Crystal record: Na2CrP2O8 (Pba2)

The starting structure is that of Na2VP2O8 (P4bm), with V replaced by Cr.

VASP relaxed the atoms and the lattice in PBE+U, with PBE PAW potentials (O, Na_pv, P, Cr_pv), a 520 eV cutoff, Gaussian smearing of 0.05 eV, U = 3.7 eV on Cr d and 3×3×5 k-points along the computed cell's own vectors. r2SCAN was run once at that geometry, with no U, from the same starting spins. Its potential for Cr has the 3p shell in the core. The spins are collinear and spin–orbit coupling is left out, so no moment has an orbital part. An atom's moment is the part within a sphere round it, so the atoms' moments needn't add up to the cell's. In a test, such moments on V to Ni lay typically 0.2 to 0.4 μB from measured ordered moments. In a test, a search of spin orders like the one below ended with antiparallel spins for three in four known antiferromagnets, and with parallel ones for seven in eight ferromagnets.

Computing times, on virtual CPUs of a shared server
Method | k-points | Work | Runs | Total CPU time
PBE+U (VASP) | 3×3×5 | 1 cell of 26 atoms, relaxed | 23 | 27 h
r2SCAN (VASP) | 3×3×5 | 1 cell of 26 atoms, fixed geometry | 1 | 1.9 h
A total includes any relaxation, mostly from another method's geometry, and further runs for band edges, spin states, other properties or references, whose cells and meshes can differ.

The PBE+U formation energy is against the pure elements, each relaxed by the same method but with no U on Cr. It includes the fitted corrections of Wang et al. (2021) that the Materials Project uses: −0.687 eV for each O and −1.999 eV for each Cr. In a test on known compounds, such values lay typically 0.05 eV per atom from measured enthalpies, and over 0.18 in one case of ten. It doesn't show whether the crystal is stable against other compounds.

The crystal is orthorhombic (Pba2). Its 26-atom cell in fractional coordinates:
a, b, c = 8.357, 8.272, 5.164 Å; α, β, γ = 90°, 90°, 90°
O 0.4999 0.9998 0.8725
O 0.9999 0.4998 0.8725
O 0.2142 0.0828 0.8614
O 0.7857 0.9168 0.8614
O 0.9279 0.2102 0.8356
O 0.072 0.7894 0.8356
O 0.4279 0.2894 0.8356
O 0.2857 0.5828 0.8614
O 0.7142 0.4168 0.8614
O 0.572 0.7102 0.8356
O 0.4999 0.4998 0.272
O 0.9999 0.9998 0.272
O 0.1203 0.6461 0.2718
O 0.6203 0.8534 0.2718
O 0.3796 0.1461 0.2718
O 0.8796 0.3534 0.2718
Na 0.1297 0.2462 0.4771
Na 0.3702 0.7462 0.4771
Na 0.8702 0.7534 0.4771
Na 0.6297 0.2534 0.4771
P 0.8745 0.3658 0.9819
P 0.3745 0.1338 0.9819
P 0.6253 0.8658 0.9819
P 0.1253 0.6338 0.9819
Cr 0.4999 0.4998 0.9496
Cr 0.9999 0.9998 0.9496

Spin moments in μB, in the same order of atoms:
PBE+U: 0.00 0.00 0.00 0.00 −0.01 −0.01 −0.01 0.00 0.00 −0.01 −0.16 −0.16 0.00 0.00 0.00 0.00 0.00 0.00 0.00 0.00 0.00 0.00 0.00 0.00 2.14 2.14
r2SCAN: 0.00 0.00 0.01 0.01 0.00 0.00 0.00 0.01 0.01 0.00 −0.12 −0.12 0.00 0.00 0.00 0.00 0.00 0.00 0.00 0.00 0.01 0.01 0.01 0.01 2.04 2.04

Property | Method and value
Net spin moment of the 26-atom cell | PBE+U gives 4.00 μB, r2SCAN gives 4.00 μB
Formation energy | PBE+U gives −2.452 eV/atom
Volume | PBE+U gives 13.73 Å³ per atom

In PBE+U the state given has parallel spins, and a gap at the computed k-points. Its spins started with sizes of 4 μB on Cr. The crystal was first relaxed from a start with parallel spins, and one other pattern of signs was then tried at that geometry. The first state was taken further. The other had antiparallel spins that cancel, and lay 45 meV per atom of Cr above it. An order that wasn't tried may lie lower. While the symmetry was kept, the lowest of these states had partly filled d levels and no gap. So it was relaxed again with no symmetry, which lets the d orbitals fill otherwise. That lowered it by 25 meV per atom, and gave the structure and values here. The orders weren't compared again. Any distortions of under 0.02 Å were then averaged out. The crystal started in the space group P4bm and ended in Pba2. That change may belong to this one state at 0 K, and need not be seen in a sample.